Relaxed structures: Ca3MgIn12

One point defect at a time was put into Ca3MgIn12: Mg-on-Ca antisite (site 1 of 2); He interstitial. The perfect cell has 32 atoms. Its lattice was held, and the atoms relaxed.

A neutral Mg-on-Ca antisite (site 1 of 2) in Ca3MgIn12 (P4/mmm), 32-atom cell, relaxed in r2SCAN:
{"group": "I4/mmm", "cell": {"a": 6.667, "c": 36.535}, "sites": [["Ca", "2b", 0, 0, 0.5], ["Ca", "4e", 0, 0, 0.1273], ["Ca", "4e", 0, 0, 0.3733], ["In", "4c", 0, 0.5, 0], ["In", "4d", 0, 0.5, 0.25], ["In", "8g", 0, 0.5, 0.1255], ["In", "16m", 0.2477, 0.2477, 0.0621], ["In", "16m", 0.2489, 0.2489, 0.3086], ["Mg", "2a", 0, 0, 0], ["Mg", "4e", 0, 0, 0.2495]]}

A neutral Mg-on-Ca antisite (site 1 of 2) in Ca3MgIn12 (P4/mmm), 32-atom cell, relaxed in PBEsol:
{"group": "I4/mmm", "cell": {"a": 6.609, "c": 36.146}, "sites": [["Ca", "2b", 0, 0, 0.5], ["Ca", "4e", 0, 0, 0.1267], ["Ca", "4e", 0, 0, 0.3735], ["In", "4c", 0, 0.5, 0], ["In", "4d", 0, 0.5, 0.25], ["In", "8g", 0, 0.5, 0.1256], ["In", "16m", 0.2482, 0.2482, 0.0621], ["In", "16m", 0.2493, 0.2493, 0.3092], ["Mg", "2a", 0, 0, 0], ["Mg", "4e", 0, 0, 0.2497]]}

A neutral He interstitial in Ca3MgIn12 (P4/mmm), 32-atom cell, relaxed in r2SCAN:
33
Lattice="-4.7144 4.7144 0 4.7144 4.7144 0 0 -4.7144 -18.2675" pbc="T T T"
Ca 0.064 0 -18.206
Ca 4.65 0 -18.206
In -2.357 2.339 -18.186
In 2.357 2.375 -18.186
In 0 -2.357 -15.921
In -2.357 0 -15.875
In 2.357 0 -15.882
In 0 2.357 -15.921
In -2.357 2.342 -13.652
In 2.357 2.372 -13.652
Ca 0.027 0 -13.586
Ca -0.027 4.714 -13.586
In -2.357 0 -11.359
In 0 -2.357 -11.296
In 0 2.357 -11.296
In 2.357 0 -11.248
Mg -0.07 0 -9.231
In -2.357 2.282 -9.197
In 2.357 2.432 -9.197
Mg 0.07 4.714 -9.231
In -2.357 4.714 -7.364
In 0 2.357 -7.023
In 2.357 4.714 -7.032
In 0 7.072 -7.023
Ca 0.161 0 -4.68
Ca -0.161 4.714 -4.68
In -2.357 2.018 -4.592
In 2.357 2.697 -4.592
He -2.357 4.714 -4.649
In 0 2.357 -2.339
In 2.357 4.714 -2.263
In 0 7.072 -2.339
In -2.357 4.714 -1.976

A neutral He interstitial in Ca3MgIn12 (P4/mmm), 32-atom cell, relaxed in PBEsol:
33
Lattice="-4.6732 4.6732 0 4.6732 4.6732 0 0 -4.6732 -18.0729" pbc="T T T"
Ca 0.059 0 -18.012
Ca 4.614 0 -18.012
In -2.337 2.327 -17.994
In 2.337 2.346 -17.994
In 0 -2.337 -15.757
In 0 2.337 -15.757
In -2.337 0 -15.721
In 2.337 0 -15.719
Ca 0.018 0 -13.461
In -2.337 2.328 -13.513
In 2.337 2.345 -13.513
Ca -0.018 4.673 -13.461
In -2.337 0 -11.258
In 0 -2.337 -11.198
In 2.337 0 -11.167
In 0 2.337 -11.198
Mg -0.061 0 -9.133
In -2.337 2.27 -9.101
In 2.337 2.404 -9.101
Mg 0.061 4.673 -9.133
In -2.337 4.673 -7.252
In 0 2.337 -6.922
In 2.337 4.673 -6.945
In 0 7.01 -6.922
Ca 0.154 0 -4.606
He -2.337 4.673 -4.589
Ca -0.154 4.673 -4.606
In -2.337 2.017 -4.542
In 2.337 2.656 -4.542
In 0 2.337 -2.298
In 0 7.01 -2.298
In 2.337 4.673 -2.228
In -2.337 4.673 -1.959
